Hexagonal V3Ta2NbC6 from first principles

V3Ta2NbC6 was built from VTaC2 (P-6; itself made from TaN by substitution) by replacing 33.3% of the Ta by Nb in an ordered pattern.

Method
Structure relaxed by PBEsol in the program GPAW. Relaxed separately: the machine-learned potential PET-OMAD-S.

Computing times, on virtual CPUs of a shared server
Method | k-points | One run
PBEsol (GPAW) | 7×7×6 | 4.2 min on 2 CPUs
revTPSS (VASP) | 7×7×6 | not given
PET-OMAD-S | n/a | under 1 s on 1 CPU
One run is the wall time to compute the 12-atom cell from scratch, at fixed geometry with those k-points, plus any analysis of its bands, orbitals and charges, which differs between methods.

The density of states is a broadened average over interpolated bands, and can be 20% or more from the value at the Fermi level itself. The formation energy's elemental references include diamond-cubic C.

Structure
The crystal is hexagonal (P-6). Its primitive cell in POSCAR format:
V3Ta2NbC6
1.0
5.142 0 0
-2.571 4.4531 0
0 0 5.7959
C V Nb Ta
6 3 1 2
Direct
0.378 0.9927 0.7607
0.6147 0.622 0.7607
0.0073 0.3853 0.7607
0.378 0.9927 0.2393
0.6147 0.622 0.2393
0.0073 0.3853 0.2393
0 0 0.7178
0.3333 0.6667 0
0 0 0.2822
0.6667 0.3333 0
0.3333 0.6667 0.5
0.6667 0.3333 0.5

Properties
Formation energy (eV/atom): PBEsol gives −0.007, PET-OMAD-S gives −0.073
Volume per atom (Å³): PBEsol gives 11.06, PET-OMAD-S gives 10.96
Bulk modulus (GPa): PET-OMAD-S gives 258
Density of states within 0.4 eV of E_F (states/eV per atom): PBEsol gives 0.52

It has no band gap in PBEsol.

Stability
At 0 K, PET-OMAD-S finds no imaginary vibration in a supercell of 48 atoms.